Relaxed structures: Br

The crystal structure of Br was changed from Cmce to I4/mmm or Immm. The composition was held, and the atoms and the lattice relaxed within each structure's symmetry.

Br (Cmce), unstable to distortion according to a learned potential, relaxed in rVV10 (our DFT code):
{"group": "Cmce", "cell": {"a": 6.837, "b": 4.17, "c": 8.646}, "sites": [["Br", "8f", 0, 0.1562, 0.1196]]}

Br (I4/mmm), unstable to distortion according to a learned potential, relaxed in rVV10 (our DFT code):
{"group": "I4/mmm", "cell": {"a": 2.889, "c": 7.021}, "sites": [["Br", "2a", 0, 0, 0]]}

Br (I4/mmm), unstable to distortion according to a learned potential, relaxed in LDA (Quantum ESPRESSO):
{"group": "I4/mmm", "cell": {"a": 2.786, "c": 6.764}, "sites": [["Br", "2a", 0, 0, 0]]}

Br (Immm), unstable to distortion according to a learned potential, relaxed in rVV10 (our DFT code):
{"group": "Immm", "cell": {"a": 2.685, "b": 3.221, "c": 6.922}, "sites": [["Br", "2a", 0, 0, 0]]}

Br (Immm), unstable to distortion according to a learned potential, relaxed in LDA (Quantum ESPRESSO):
{"group": "Immm", "cell": {"a": 2.638, "b": 3.006, "c": 6.692}, "sites": [["Br", "2a", 0, 0, 0]]}
